Trigonal Li4Mg2AuGa from first principles

The starting structure is that of Li2MgCd (F-43m), with Cd replaced by equal parts of Au and Ga in one ordered arrangement.

Structure relaxed by PBE in the program GPAW. Relaxed separately: the machine-learned potential SevenNet-l3i5.

Computing times, on virtual CPUs of a shared server
Method | k-points | One run
PBE (GPAW) | 9×9×9 | 6 min on 2 CPUs
SevenNet-l3i5 | n/a | under 1 s on 1 CPU
One run is the wall time to compute the 8-atom cell from scratch, at fixed geometry with those k-points, plus any analysis of its bands, orbitals and charges, which differs between methods.

The density of states is a broadened average over interpolated bands, and can be 20% or more from the value at the Fermi level itself.

The crystal is trigonal (R3m). Its primitive cell in extended XYZ format, in Å:
8
Lattice="2.2984 3.981 0 -2.2984 3.981 0 0 -2.654 7.536" pbc="T T T"
Li 0 0 5.618
Li 0 5.308 4.715
Li 0 5.308 1.916
Li 0 2.654 0.925
Mg 0 2.654 6.64
Mg 0 0 2.786
Ga 0 2.654 3.778
Au 0 5.308 7.533

At 0 K, PBE finds no imaginary vibration at the zone centre.

Formation energy (eV/atom): PBE gives −0.342, SevenNet-l3i5 gives −0.343
Volume per atom (Å³): PBE gives 17.24, SevenNet-l3i5 gives 17.37
Bulk modulus (GPa): SevenNet-l3i5 gives 39
Density of states at E_F (states/eV per atom): PBE gives 0.32
Highest phonon at Γ (cm⁻¹): PBE gives 353, SevenNet-l3i5 gives 330

It has no band gap in PBE.